Crystal record: MnBi2VO6 (C2/c)

The starting structure is that of BiMnO3 (Cc), with the Mn on one of its sites replaced by V.

Method
VASP relaxed the atoms and the lattice in PBE+U, with PBE PAW potentials (O, V_pv, Mn_pv, Bi), a 520 eV cutoff, Gaussian smearing of 0.05 eV, U = 3.25 eV on V d, U = 3.9 eV on Mn d and 5×5×3 k-points along the computed cell's own vectors. r2SCAN was run once at that geometry, with no U, from the same starting spins. The spins are collinear and spin–orbit coupling is left out, so no moment has an orbital part. An atom's moment is the part within a sphere round it, so the atoms' moments needn't add up to the cell's. In a test, such moments on V to Ni lay typically 0.2 to 0.4 μB from measured ordered moments. In a test, a search of spin orders like the one below ended with antiparallel spins for three in four known antiferromagnets, and with parallel ones for seven in eight ferromagnets.

Computing times, on virtual CPUs of a shared server
Method | k-points | Work | Runs | Total CPU time
PBE+U (VASP) | 5×5×3 | 1 cell of 20 atoms, relaxed | 5 | 7.1 h
r2SCAN (VASP) | 5×5×3 | 1 cell of 20 atoms, fixed geometry | 1 | 86 min
A total includes any relaxation, mostly from another method's geometry, and further runs for band edges, spin states, other properties or references, whose cells and meshes can differ.

The PBE+U formation energy is against the pure elements, each relaxed by the same method but with no U on V or Mn. It includes the fitted corrections of Wang et al. (2021) that the Materials Project uses: −0.687 eV for each O, −1.700 eV for each V and −1.668 eV for each Mn. In a test on known compounds, such values lay typically 0.05 eV per atom from measured enthalpies, and over 0.18 in one case of ten. It doesn't show whether the crystal is stable against other compounds.

Structure
The crystal is monoclinic (C2/c). Its 20-atom cell in fractional coordinates:
a, b, c = 5.583, 5.583, 9.894 Å; α, β, γ = 105.67°, 105.67°, 62.43°
O 0.9305 0.2649 0.078
O 0.2649 0.9305 0.578
O 0.7453 0.0796 0.4081
O 0.0796 0.7453 0.9081
O 0.5708 0.737 0.8726
O 0.737 0.5708 0.3726
O 0.2732 0.4393 0.6135
O 0.4393 0.2732 0.1135
O 0.7973 0.9137 0.6576
O 0.9137 0.7973 0.1576
O 0.0965 0.2129 0.8285
O 0.2129 0.0965 0.3285
V 0.7942 0.2159 0.2431
V 0.2159 0.7942 0.7431
Mn 0.0051 0.5051 0.9931
Mn 0.5051 0.0051 0.4931
Bi 0.9172 0.3597 0.6143
Bi 0.3597 0.9172 0.1143
Bi 0.6504 0.0929 0.8718
Bi 0.0929 0.6504 0.3718

Spin moments in μB, in the same order of atoms:
PBE+U: −0.04 −0.04 −0.04 −0.04 0.02 0.02 0.02 0.02 −0.03 −0.03 −0.03 −0.03 1.87 1.87 3.94 3.94 0.03 0.03 0.03 0.03
r2SCAN: −0.01 −0.01 −0.01 −0.01 0.02 0.02 0.02 0.02 0.00 0.00 0.00 0.00 1.78 1.78 3.87 3.87 0.03 0.03 0.03 0.03

Results
Property | Method and value
Net spin moment of the 20-atom cell | PBE+U gives 12.00 μB, r2SCAN gives 12.00 μB
Formation energy | PBE+U gives −1.945 eV/atom
Volume | PBE+U gives 12.97 Å³ per atom

In PBE+U the state given has parallel spins, and a gap at the computed k-points. Its spins started with sizes of 3 μB on V and 5 μB on Mn. The crystal was first relaxed from a start with parallel spins, and two other patterns of signs were then tried at that geometry. The first state is the one given. The nearest other had antiparallel spins that don't cancel, with a net moment of 4.00 μB for this cell, and lay 19 meV per atom of Mn or V above it. An order that wasn't tried may lie lower. The relaxation kept the symmetry of the atoms and their starting spins. Any distortions of under 0.02 Å were then averaged out. The crystal started in the space group Cc and ended in C2/c.